Relaxed structures: Hg2Zn3Se4Te

Hydrostatic pressure was applied to Hg2Zn3Se4Te. The atoms and the lattice relaxed at each pressure.

Hg2Zn3Se4Te (R3m), relaxed in BEEF-vdW (VASP):
{"group": "R3m", "cell": {"a": 4.301, "c": 53.081}, "sites": [["Hg", "3a", 0, 0, 0.2007], ["Hg", "3a", 0, 0, 0.796], ["Se", "3a", 0, 0, 0.1498], ["Se", "3a", 0, 0, 0.3504], ["Se", "3a", 0, 0, 0.5543], ["Se", "3a", 0, 0, 0.7447], ["Te", "3a", 0, 0, 0.9524], ["Zn", "3a", 0, 0, 0.003], ["Zn", "3a", 0, 0, 0.3976], ["Zn", "3a", 0, 0, 0.6011]]}

Hg2Zn3Se4Te (R3m), relaxed in r2SCAN+D3(BJ) (our DFT code):
{"group": "R3m", "cell": {"a": 4.183, "c": 51.672}, "sites": [["Hg", "3a", 0, 0, 0.2041], ["Hg", "3a", 0, 0, 0.7995], ["Se", "3a", 0, 0, 0.2552], ["Se", "3a", 0, 0, 0.4459], ["Se", "3a", 0, 0, 0.6495], ["Se", "3a", 0, 0, 0.8503], ["Te", "3a", 0, 0, 0.0475], ["Zn", "3a", 0, 0, 0.3991], ["Zn", "3a", 0, 0, 0.6021], ["Zn", "3a", 0, 0, 0.9968]]}

Hg2Zn3Se4Te (R3m), relaxed in r2SCANh (our DFT code):
{"group": "R3m", "cell": {"a": 4.202, "c": 51.831}, "sites": [["Hg", "3a", 0, 0, 0.2038], ["Hg", "3a", 0, 0, 0.7995], ["Se", "3a", 0, 0, 0.2549], ["Se", "3a", 0, 0, 0.4463], ["Se", "3a", 0, 0, 0.6494], ["Se", "3a", 0, 0, 0.8503], ["Te", "3a", 0, 0, 0.0477], ["Zn", "3a", 0, 0, 0.3993], ["Zn", "3a", 0, 0, 0.602], ["Zn", "3a", 0, 0, 0.9968]]}

Hg2Zn3Se4Te (R3m), at 2 GPa, relaxed in r2SCAN (our DFT code):
{"group": "R3m", "cell": {"a": 4.157, "c": 51.437}, "sites": [["Hg", "3a", 0, 0, 0.2004], ["Hg", "3a", 0, 0, 0.7957], ["Se", "3a", 0, 0, 0.1497], ["Se", "3a", 0, 0, 0.3505], ["Se", "3a", 0, 0, 0.5542], ["Se", "3a", 0, 0, 0.7447], ["Te", "3a", 0, 0, 0.9526], ["Zn", "3a", 0, 0, 0.0033], ["Zn", "3a", 0, 0, 0.3979], ["Zn", "3a", 0, 0, 0.601]]}

Hg2Zn3Se4Te (R3m), at 2 GPa, relaxed in BEEF-vdW (VASP):
{"group": "R3m", "cell": {"a": 4.237, "c": 52.45}, "sites": [["Hg", "3a", 0, 0, 0.2044], ["Hg", "3a", 0, 0, 0.7994], ["Se", "3a", 0, 0, 0.2555], ["Se", "3a", 0, 0, 0.4455], ["Se", "3a", 0, 0, 0.6496], ["Se", "3a", 0, 0, 0.8502], ["Te", "3a", 0, 0, 0.0474], ["Zn", "3a", 0, 0, 0.3988], ["Zn", "3a", 0, 0, 0.6024], ["Zn", "3a", 0, 0, 0.9968]]}

Hg2Zn3Se4Te (R3m), at 2 GPa, relaxed in r2SCAN+D3(BJ) (our DFT code):
{"group": "R3m", "cell": {"a": 4.133, "c": 51.217}, "sites": [["Hg", "3a", 0, 0, 0.2044], ["Hg", "3a", 0, 0, 0.7996], ["Se", "3a", 0, 0, 0.2554], ["Se", "3a", 0, 0, 0.4457], ["Se", "3a", 0, 0, 0.6495], ["Se", "3a", 0, 0, 0.8503], ["Te", "3a", 0, 0, 0.0473], ["Zn", "3a", 0, 0, 0.399], ["Zn", "3a", 0, 0, 0.6021], ["Zn", "3a", 0, 0, 0.9966]]}

Hg2Zn3Se4Te (R3m), at 2 GPa, relaxed in r2SCANh (our DFT code):
{"group": "R3m", "cell": {"a": 4.153, "c": 51.352}, "sites": [["Hg", "3a", 0, 0, 0.2041], ["Hg", "3a", 0, 0, 0.7996], ["Se", "3a", 0, 0, 0.2551], ["Se", "3a", 0, 0, 0.4461], ["Se", "3a", 0, 0, 0.6494], ["Se", "3a", 0, 0, 0.8503], ["Te", "3a", 0, 0, 0.0475], ["Zn", "3a", 0, 0, 0.3992], ["Zn", "3a", 0, 0, 0.602], ["Zn", "3a", 0, 0, 0.9967]]}

Hg2Zn3Se4Te (R3m), at 4 GPa, relaxed in r2SCAN (our DFT code):
{"group": "R3m", "cell": {"a": 4.112, "c": 51.033}, "sites": [["Hg", "3a", 0, 0, 0.2046], ["Hg", "3a", 0, 0, 0.7997], ["Se", "3a", 0, 0, 0.2555], ["Se", "3a", 0, 0, 0.4457], ["Se", "3a", 0, 0, 0.6495], ["Se", "3a", 0, 0, 0.8503], ["Te", "3a", 0, 0, 0.0472], ["Zn", "3a", 0, 0, 0.3989], ["Zn", "3a", 0, 0, 0.6021], ["Zn", "3a", 0, 0, 0.9966]]}

Hg2Zn3Se4Te (R3m), at 4 GPa, relaxed in BEEF-vdW (VASP):
{"group": "R3m", "cell": {"a": 4.182, "c": 51.943}, "sites": [["Hg", "3a", 0, 0, 0.2047], ["Hg", "3a", 0, 0, 0.7996], ["Se", "3a", 0, 0, 0.2557], ["Se", "3a", 0, 0, 0.4454], ["Se", "3a", 0, 0, 0.6496], ["Se", "3a", 0, 0, 0.8502], ["Te", "3a", 0, 0, 0.0472], ["Zn", "3a", 0, 0, 0.3987], ["Zn", "3a", 0, 0, 0.6023], ["Zn", "3a", 0, 0, 0.9967]]}

Hg2Zn3Se4Te (R3m), at 4 GPa, relaxed in r2SCAN+D3(BJ) (our DFT code):
{"group": "R3m", "cell": {"a": 4.09, "c": 50.837}, "sites": [["Hg", "3a", 0, 0, 0.2047], ["Hg", "3a", 0, 0, 0.7997], ["Se", "3a", 0, 0, 0.2556], ["Se", "3a", 0, 0, 0.4456], ["Se", "3a", 0, 0, 0.6495], ["Se", "3a", 0, 0, 0.8502], ["Te", "3a", 0, 0, 0.0471], ["Zn", "3a", 0, 0, 0.3989], ["Zn", "3a", 0, 0, 0.6021], ["Zn", "3a", 0, 0, 0.9965]]}

Hg2Zn3Se4Te (R3m), at 4 GPa, relaxed in r2SCANh (our DFT code):
{"group": "R3m", "cell": {"a": 4.109, "c": 50.953}, "sites": [["Hg", "3a", 0, 0, 0.2003], ["Hg", "3a", 0, 0, 0.7956], ["Se", "3a", 0, 0, 0.1497], ["Se", "3a", 0, 0, 0.3506], ["Se", "3a", 0, 0, 0.5541], ["Se", "3a", 0, 0, 0.7447], ["Te", "3a", 0, 0, 0.9527], ["Zn", "3a", 0, 0, 0.0034], ["Zn", "3a", 0, 0, 0.398], ["Zn", "3a", 0, 0, 0.6009]]}

Hg2Zn3Se4Te (R3m), at 6 GPa, relaxed in r2SCAN (our DFT code):
{"group": "R3m", "cell": {"a": 4.072, "c": 50.693}, "sites": [["Hg", "3a", 0, 0, 0.2002], ["Hg", "3a", 0, 0, 0.7951], ["Se", "3a", 0, 0, 0.1498], ["Se", "3a", 0, 0, 0.3505], ["Se", "3a", 0, 0, 0.5545], ["Se", "3a", 0, 0, 0.7444], ["Te", "3a", 0, 0, 0.953], ["Zn", "3a", 0, 0, 0.0035], ["Zn", "3a", 0, 0, 0.3978], ["Zn", "3a", 0, 0, 0.6011]]}

Hg2Zn3Se4Te (R3m), at 6 GPa, relaxed in BEEF-vdW (VASP):
{"group": "R3m", "cell": {"a": 4.135, "c": 51.538}, "sites": [["Hg", "3a", 0, 0, 0.2003], ["Hg", "3a", 0, 0, 0.7951], ["Se", "3a", 0, 0, 0.1498], ["Se", "3a", 0, 0, 0.3504], ["Se", "3a", 0, 0, 0.5548], ["Se", "3a", 0, 0, 0.7442], ["Te", "3a", 0, 0, 0.953], ["Zn", "3a", 0, 0, 0.0034], ["Zn", "3a", 0, 0, 0.3976], ["Zn", "3a", 0, 0, 0.6014]]}

Hg2Zn3Se4Te (R3m), at 6 GPa, relaxed in r2SCAN+D3(BJ) (our DFT code):
{"group": "R3m", "cell": {"a": 4.051, "c": 50.518}, "sites": [["Hg", "3a", 0, 0, 0.205], ["Hg", "3a", 0, 0, 0.7999], ["Se", "3a", 0, 0, 0.2557], ["Se", "3a", 0, 0, 0.4454], ["Se", "3a", 0, 0, 0.6494], ["Se", "3a", 0, 0, 0.8502], ["Te", "3a", 0, 0, 0.0469], ["Zn", "3a", 0, 0, 0.3988], ["Zn", "3a", 0, 0, 0.6022], ["Zn", "3a", 0, 0, 0.9964]]}

Hg2Zn3Se4Te (R3m), at 6 GPa, relaxed in r2SCANh (our DFT code):
{"group": "R3m", "cell": {"a": 4.069, "c": 50.616}, "sites": [["Hg", "3a", 0, 0, 0.2002], ["Hg", "3a", 0, 0, 0.7953], ["Se", "3a", 0, 0, 0.1497], ["Se", "3a", 0, 0, 0.3506], ["Se", "3a", 0, 0, 0.5542], ["Se", "3a", 0, 0, 0.7446], ["Te", "3a", 0, 0, 0.9529], ["Zn", "3a", 0, 0, 0.0035], ["Zn", "3a", 0, 0, 0.398], ["Zn", "3a", 0, 0, 0.601]]}

Hg2Zn3Se4Te (R3m), at 8 GPa, relaxed in r2SCAN (our DFT code):
{"group": "R3m", "cell": {"a": 4.035, "c": 50.405}, "sites": [["Hg", "3a", 0, 0, 0.2051], ["Hg", "3a", 0, 0, 0.7999], ["Se", "3a", 0, 0, 0.2558], ["Se", "3a", 0, 0, 0.4453], ["Se", "3a", 0, 0, 0.6494], ["Se", "3a", 0, 0, 0.8502], ["Te", "3a", 0, 0, 0.0468], ["Zn", "3a", 0, 0, 0.3988], ["Zn", "3a", 0, 0, 0.6022], ["Zn", "3a", 0, 0, 0.9964]]}

Hg2Zn3Se4Te (R3m), at 8 GPa, relaxed in PBEsol (our DFT code):
{"group": "R3m", "cell": {"a": 4.012, "c": 49.997}, "sites": [["Hg", "3a", 0, 0, 0.2051], ["Hg", "3a", 0, 0, 0.7999], ["Se", "3a", 0, 0, 0.2558], ["Se", "3a", 0, 0, 0.4455], ["Se", "3a", 0, 0, 0.6495], ["Se", "3a", 0, 0, 0.8503], ["Te", "3a", 0, 0, 0.0468], ["Zn", "3a", 0, 0, 0.3988], ["Zn", "3a", 0, 0, 0.6021], ["Zn", "3a", 0, 0, 0.9962]]}

Hg2Zn3Se4Te (R3m), at 8 GPa, relaxed in BEEF-vdW (VASP):
{"group": "R3m", "cell": {"a": 4.093, "c": 51.201}, "sites": [["Hg", "3a", 0, 0, 0.2052], ["Hg", "3a", 0, 0, 0.7998], ["Se", "3a", 0, 0, 0.256], ["Se", "3a", 0, 0, 0.4451], ["Se", "3a", 0, 0, 0.6496], ["Se", "3a", 0, 0, 0.8502], ["Te", "3a", 0, 0, 0.0468], ["Zn", "3a", 0, 0, 0.3986], ["Zn", "3a", 0, 0, 0.6024], ["Zn", "3a", 0, 0, 0.9965]]}

Hg2Zn3Se4Te (R3m), at 8 GPa, relaxed in r2SCAN+D3(BJ) (our DFT code):
{"group": "R3m", "cell": {"a": 4.015, "c": 50.248}, "sites": [["Hg", "3a", 0, 0, 0.2], ["Hg", "3a", 0, 0, 0.7947], ["Se", "3a", 0, 0, 0.1498], ["Se", "3a", 0, 0, 0.3506], ["Se", "3a", 0, 0, 0.5548], ["Se", "3a", 0, 0, 0.7442], ["Te", "3a", 0, 0, 0.9533], ["Zn", "3a", 0, 0, 0.0037], ["Zn", "3a", 0, 0, 0.3978], ["Zn", "3a", 0, 0, 0.6012]]}

Hg2Zn3Se4Te (R3m), at 8 GPa, relaxed in r2SCANh (our DFT code):
{"group": "R3m", "cell": {"a": 4.034, "c": 50.329}, "sites": [["Hg", "3a", 0, 0, 0.2001], ["Hg", "3a", 0, 0, 0.7951], ["Se", "3a", 0, 0, 0.1497], ["Se", "3a", 0, 0, 0.3506], ["Se", "3a", 0, 0, 0.5544], ["Se", "3a", 0, 0, 0.7445], ["Te", "3a", 0, 0, 0.9531], ["Zn", "3a", 0, 0, 0.0036], ["Zn", "3a", 0, 0, 0.3979], ["Zn", "3a", 0, 0, 0.601]]}
